Relaxed structures: Bi2Te3

In Bi2Te3, a fraction x of the Te atoms was replaced by Se. Every composition used one cell of 10 atoms with 6 of these sites, and the atoms and the lattice relaxed.

Bi2Te3 (C2/m), relaxed in BEEF-vdW (VASP):
{"group": "C2/m", "cell": {"a": 7.768, "b": 4.484, "c": 11.066, "beta": 103.5}, "sites": [["Bi", "4i", 0.1024, 0.5, 0.8067], ["Te", "2a", 0, 0, 0], ["Te", "4i", 0.2158, 0, 0.646]]}

Bi2Te3 (C2/m), relaxed in LDA (CP2K):
{"group": "C2/m", "cell": {"a": 7.573, "b": 4.371, "c": 10.332, "beta": 104.16}, "sites": [["Bi", "4i", 0.1001, 0.5, 0.8002], ["Te", "2a", 0, 0, 0], ["Te", "4i", 0.2096, 0, 0.6287]]}

Bi2Te2Se (Cm), relaxed in r2SCAN+D3(BJ) (our DFT code):
{"group": "Cm", "cell": {"a": 20.866, "b": 4.306, "c": 7.436, "beta": 96.73}, "sites": [["Bi", "2a", 0.0929, 0.5, 0.1881], ["Bi", "2a", 0.0951, 0, 0.7043], ["Bi", "2a", 0.4011, 0.5, 0.3024], ["Bi", "2a", 0.4061, 0, 0.8059], ["Se", "2a", 0.334, 0.5, 0.6152], ["Se", "2a", 0.4968, 0.5, 0.9995], ["Te", "2a", 0.1758, 0, 0.3905], ["Te", "2a", 0.1816, 0.5, 0.8899], ["Te", "2a", 0.317, 0, 0.1063], ["Te", "2a", 0.4995, 0, 0.4979]]}

Bi2Te2Se (Cm), relaxed in rVV10 (our DFT code):
{"group": "Cm", "cell": {"a": 20.606, "b": 4.401, "c": 7.604, "beta": 96.94}, "sites": [["Bi", "2a", 0.0968, 0.5, 0.1961], ["Bi", "2a", 0.1011, 0, 0.6981], ["Bi", "2a", 0.4027, 0.5, 0.2946], ["Bi", "2a", 0.4041, 0, 0.8102], ["Se", "2a", 0.0034, 0, 0.0003], ["Se", "2a", 0.1718, 0, 0.3872], ["Te", "2a", 0.0004, 0.5, 0.5025], ["Te", "2a", 0.1873, 0.5, 0.8952], ["Te", "2a", 0.3137, 0, 0.1097], ["Te", "2a", 0.3188, 0.5, 0.6062]]}

Bi2TeSe2 (C2/m), relaxed in rVV10 (our DFT code):
{"group": "C2/m", "cell": {"a": 20.163, "b": 4.314, "c": 7.452, "beta": 98.15}, "sites": [["Bi", "4i", 0.1525, 0, 0.55], ["Bi", "4i", 0.1551, 0.5, 0.0428], ["Se", "4i", 0.0757, 0, 0.8523], ["Se", "4i", 0.2482, 0, 0.2508], ["Te", "4i", 0.0627, 0.5, 0.3428]]}

Bi2TeSe2 (C2/m), relaxed in BEEF-vdW (VASP):
{"group": "C2/m", "cell": {"a": 21.31, "b": 4.306, "c": 7.447, "beta": 98.03}, "sites": [["Bi", "4i", 0.1569, 0, 0.5508], ["Bi", "4i", 0.1598, 0.5, 0.0435], ["Se", "4i", 0.0856, 0, 0.8515], ["Se", "4i", 0.2485, 0, 0.2487], ["Te", "4i", 0.0724, 0.5, 0.3458]]}

Bi2TeSe2 (C2/m), relaxed in LDA (CP2K):
{"group": "C2/m", "cell": {"a": 19.474, "b": 4.197, "c": 7.253, "beta": 98.18}, "sites": [["Bi", "4i", 0.1525, 0, 0.5504], ["Bi", "4i", 0.1553, 0.5, 0.0426], ["Se", "4i", 0.074, 0, 0.8516], ["Se", "4i", 0.2482, 0, 0.2507], ["Te", "4i", 0.0609, 0.5, 0.3423]]}

Bi4TeSe5 (Cm), relaxed in r2SCAN+D3(BJ) (our DFT code):
{"group": "Cm", "cell": {"a": 20.032, "b": 4.181, "c": 7.237, "beta": 97.0}, "sites": [["Bi", "2a", 0.0968, 0, 0.6989], ["Bi", "2a", 0.0981, 0.5, 0.1998], ["Bi", "2a", 0.4045, 0.5, 0.3053], ["Bi", "2a", 0.4054, 0, 0.7978], ["Se", "2a", 0.0011, 0, 0.0008], ["Se", "2a", 0.0027, 0.5, 0.5004], ["Se", "2a", 0.1744, 0.5, 0.8903], ["Se", "2a", 0.175, 0, 0.3938], ["Se", "2a", 0.3273, 0.5, 0.6084], ["Te", "2a", 0.3147, 0, 0.1046]]}

Bi4TeSe5 (Cm), relaxed in rVV10 (our DFT code):
{"group": "Cm", "cell": {"a": 19.81, "b": 4.272, "c": 7.393, "beta": 97.23}, "sites": [["Bi", "2a", 0.0975, 0.5, 0.2037], ["Bi", "2a", 0.0978, 0, 0.695], ["Bi", "2a", 0.3995, 0, 0.799], ["Bi", "2a", 0.4008, 0.5, 0.3005], ["Se", "2a", 0.1783, 0, 0.3935], ["Se", "2a", 0.3197, 0.5, 0.6039], ["Se", "2a", 0.3206, 0, 0.1087], ["Se", "2a", 0.497, 0, 0.4998], ["Se", "2a", 0.4989, 0.5, 0.999], ["Te", "2a", 0.1899, 0.5, 0.8968]]}

Bi2Se3 (C2/m), relaxed in BEEF-vdW (VASP):
{"group": "C2/m", "cell": {"a": 7.316, "b": 4.223, "c": 10.7, "beta": 103.23}, "sites": [["Bi", "4i", 0.103, 0.5, 0.8107], ["Se", "2a", 0, 0, 0], ["Se", "4i", 0.2195, 0, 0.6601]]}

Bi2Se3 (C2/m), relaxed in LDA (CP2K):
{"group": "C2/m", "cell": {"a": 7.129, "b": 4.114, "c": 9.593, "beta": 104.35}, "sites": [["Bi", "4i", 0.0988, 0.5, 0.7963], ["Se", "2a", 0, 0, 0], ["Se", "4i", 0.2091, 0, 0.6271]]}
